Monoclinic KCoGe3O8 from first principles

The starting structure is that of RbAlSi3O8 (C2), with Al replaced by Co, Si replaced by Ge, and Rb replaced by K.

VASP relaxed the atoms and the lattice in PBE+U, with PBE PAW potentials (O, K_sv, Co, Ge_d), a 520 eV cutoff, Gaussian smearing of 0.05 eV, U = 3.32 eV on Co d and 3×3×3 k-points along the computed cell's own vectors. r2SCAN was run once at that geometry, with no U, from the same starting spins. The spins are collinear and spin–orbit coupling is left out, so no moment has an orbital part. An atom's moment is the part within a sphere round it, so the atoms' moments needn't add up to the cell's. In a test, such moments on V to Ni lay typically 0.2 to 0.4 μB from measured ordered moments. In a test, a search of spin orders like the one below ended with antiparallel spins for three in four known antiferromagnets, and with parallel ones for seven in eight ferromagnets.

Computing times, on virtual CPUs of a shared server
Method | k-points | Work | Runs | Total CPU time
PBE+U (VASP) | 3×3×3 | 1 cell of 26 atoms, relaxed | 22 | 16 h
r2SCAN (VASP) | 3×3×3 | 1 cell of 26 atoms, fixed geometry | 1 | 97 min
A total includes any relaxation, mostly from another method's geometry, and further runs for band edges, spin states, other properties or references, whose cells and meshes can differ.

The PBE+U formation energy is against the pure elements, each relaxed by the same method but with no U on Co. It includes the fitted corrections of Wang et al. (2021) that the Materials Project uses: −0.687 eV for each O and −1.638 eV for each Co. In a test on known compounds, such values lay typically 0.05 eV per atom from measured enthalpies, and over 0.18 in one case of ten. It doesn't show whether the crystal is stable against other compounds.

The crystal is monoclinic (C2). Its 26-atom cell in JSON:
{"lattice_angstrom": [[4.5289, -7.0082, -0.0759], [4.5289, 7.0082, -0.0759], [-3.2922, 0.0, 6.93]], "species": ["O", "O", "O", "O", "O", "O", "O", "O", "O", "O", "O", "O", "O", "O", "O", "O", "K", "K", "Co", "Co", "Ge", "Ge", "Ge", "Ge", "Ge", "Ge"], "fractional": [[0.3113, 0.0314, 0.7864], [0.0432, 0.3244, 0.798], [0.6756, 0.9568, 0.202], [0.9686, 0.6887, 0.2136], [0.1405, 0.8595, 0.0], [0.863, 0.137, 0.0], [0.9253, 0.6784, 0.6106], [0.7027, 0.9491, 0.5997], [0.0509, 0.2973, 0.4003], [0.3216, 0.0747, 0.3894], [0.3755, 0.3871, 0.722], [0.6129, 0.6245, 0.278], [0.2755, 0.6624, 0.7383], [0.6744, 0.2935, 0.7576], [0.7065, 0.3256, 0.2424], [0.3376, 0.7245, 0.2617], [0.727, 0.697, 0.8702], [0.303, 0.273, 0.1298], [0.4086, 0.1755, 0.6544], [0.8245, 0.5914, 0.3456], [0.1736, 0.4104, 0.6575], [0.5896, 0.8264, 0.3425], [0.1648, 0.8032, 0.7728], [0.8089, 0.1817, 0.7822], [0.8183, 0.1911, 0.2178], [0.1968, 0.8352, 0.2272]]}

Spin moments in μB, in the same order of atoms:
PBE+U: 0.17 0.01 −0.01 −0.17 0.00 0.00 −0.17 0.00 0.00 0.17 0.15 −0.15 0.00 0.15 −0.15 0.00 0.00 0.00 3.05 −3.05 0.01 −0.01 0.01 0.01 −0.01 −0.01
r2SCAN: 0.18 0.01 −0.01 −0.18 0.00 0.00 −0.19 0.00 0.00 0.19 0.17 −0.17 0.01 0.17 −0.17 −0.01 0.00 0.00 3.00 −3.00 0.01 −0.01 0.01 0.01 −0.01 −0.01

Net spin moment of the 26-atom cell: PBE+U gives 0.00 μB, r2SCAN gives 0.00 μB
Formation energy: PBE+U gives −1.961 eV/atom
Volume: PBE+U gives 16.78 Å³ per atom

In PBE+U the state given has antiparallel spins that cancel, and a gap at the computed k-points. Its spins started with sizes of 4 μB on Co. The crystal was first relaxed from a start with parallel spins, and one other pattern of signs was then tried at that geometry. That lay 8 meV per atom of Co below the first state, so it was relaxed in its turn and is the one given. The first had parallel spins, with a net moment of 8.00 μB for this cell. So small a difference leaves the true order open. The relaxation kept the symmetry of the atoms and their starting spins. Any distortions of under 0.02 Å were then averaged out.